Magnetic moments of Sr2Co4AsSb3 (Amm2)

The starting structure is that of Ba2Fe4P3As (Amm2), with Fe replaced by Co, Ba replaced by Sr, and P replaced by Sb.

Method
VASP relaxed the atoms and the lattice in PBE, with PBE PAW potentials (Co, As, Sr_sv, Sb), a 520 eV cutoff, Gaussian smearing of 0.1 eV and 5×5×5 k-points along the computed cell's own vectors. The spins are collinear and spin–orbit coupling is left out, so no moment has an orbital part. An atom's moment is the part within a sphere round it, so the atoms' moments needn't add up to the cell's. In a test, such moments on V to Ni lay typically 0.2 to 0.4 μB from measured ordered moments. In a test, a search of spin orders like the one below ended with antiparallel spins for three in four known antiferromagnets, and with parallel ones for seven in eight ferromagnets.

Computing times, on virtual CPUs of a shared Intel Xeon server
Method | k-points | Work | Runs | Total CPU time
PBE (VASP) | 5×5×5 | 1 cell of 10 atoms, relaxed | 6 | 2.1 h
A total includes any relaxation, mostly from another method's geometry, and further runs for band edges, spin states, other properties or references, whose cells and meshes can differ.

The atoms moved far, or the cell changed much in shape, as it relaxed. So its bonds may not be those of the starting structure. The PBE formation energy is against the pure elements, each relaxed by the same method, and has no fitted corrections. In a test on known compounds, such values lay typically 0.05 eV per atom from measured enthalpies, and over 0.18 in one case of ten. It doesn't show whether the crystal is stable against other compounds.

Structure
The crystal is orthorhombic (Amm2). Its 10-atom cell in extended XYZ format, in Å:
10
Lattice="6.122 0 0 0 3.0553 5.5088 0 -3.0553 5.5088" pbc="T T T"
Co 1.629 1.439 8.333
Co 4.493 -1.439 8.333
Co 1.629 -1.439 8.333
Co 4.493 1.439 8.333
As 3.061 0 9.472
Sr 3.061 0 5.472
Sr 0 0 10.987
Sb 0 0 3.903
Sb 0 0 7.069
Sb 3.061 0 1.535

Spin moments in μB, in the same order of atoms:
PBE: 0.80 0.80 0.80 0.80 0.00 0.01 0.01 0.00 0.00 0.00

Results
Property | Method and value
Net spin moment of the 10-atom cell | PBE gives 3.24 μB
Formation energy | PBE gives −0.417 eV/atom
Volume | PBE gives 20.61 Å³ per atom

In PBE the state given has parallel spins, and no gap or one of under 0.1 eV. Its spins started with sizes of 2.5 μB on Co. The crystal was first relaxed from a start with parallel spins, and two other patterns of signs were then tried at that geometry. The first state is the one given. The nearest other had antiparallel spins that cancel, and lay 4 meV per atom of Co above it. So small a difference leaves the true order open. The relaxation kept the symmetry of the atoms and their starting spins. Any distortions of under 0.02 Å were then averaged out.